Relaxed structures: MgZnF4

A uniaxial stress strained MgZnF4 along [010]. Positive strain is tensile. Indices refer to the conventional cell of the ordered crystal (Cmmm). On the tetragonal axes of the simpler crystal in which Mg and Zn aren't told apart, [010] is of the type <110>. The atoms and the rest of the lattice relaxed, so that the only stress is the imposed one.

MgZnF4 (Cmmm), relaxed in LDA (GPAW):
{"group": "Cmmm", "cell": {"a": 6.475, "b": 6.506, "c": 3.048}, "sites": [["F", "4g", 0.194, 0.5, 0], ["F", "4j", 0, 0.1999, 0.5], ["Mg", "2c", 0, 0.5, 0.5], ["Zn", "2a", 0, 0, 0]]}

MgZnF4 (Cmmm), -1.6% uniaxial strain along [010], relaxed in LDA (GPAW):
{"group": "Cmmm", "cell": {"a": 6.402, "b": 6.471, "c": 3.071}, "sites": [["F", "4h", 0.1991, 0, 0.5], ["F", "4i", 0, 0.3063, 0], ["Mg", "2c", 0, 0.5, 0.5], ["Zn", "2a", 0, 0, 0]]}

MgZnF4 (Cmmm), -0.8% uniaxial strain along [010], relaxed in LDA (GPAW):
{"group": "Cmmm", "cell": {"a": 6.454, "b": 6.473, "c": 3.059}, "sites": [["F", "4h", 0.1995, 0, 0.5], ["F", "4i", 0, 0.3061, 0], ["Mg", "2c", 0, 0.5, 0.5], ["Zn", "2a", 0, 0, 0]]}

MgZnF4 (Cmmm), +0.8% uniaxial strain along [010], relaxed in LDA (GPAW):
{"group": "Cmmm", "cell": {"a": 6.476, "b": 6.558, "c": 3.038}, "sites": [["F", "4g", 0.1942, 0.5, 0], ["F", "4j", 0, 0.2001, 0.5], ["Mg", "2c", 0, 0.5, 0.5], ["Zn", "2a", 0, 0, 0]]}

MgZnF4 (Cmmm), +1.6% uniaxial strain along [010], relaxed in LDA (GPAW):
{"group": "Cmmm", "cell": {"a": 6.477, "b": 6.61, "c": 3.028}, "sites": [["F", "4g", 0.1943, 0.5, 0], ["F", "4j", 0, 0.2004, 0.5], ["Mg", "2c", 0, 0.5, 0.5], ["Zn", "2a", 0, 0, 0]]}

MgZnF4 (Cmmm), +1.6% uniaxial strain along [010], other dimensions held, relaxed in LDA (GPAW):
{"group": "Cmmm", "cell": {"a": 6.474, "b": 6.61, "c": 3.048}, "sites": [["F", "4g", 0.194, 0.5, 0], ["F", "4j", 0, 0.1999, 0.5], ["Mg", "2c", 0, 0.5, 0.5], ["Zn", "2a", 0, 0, 0]]}
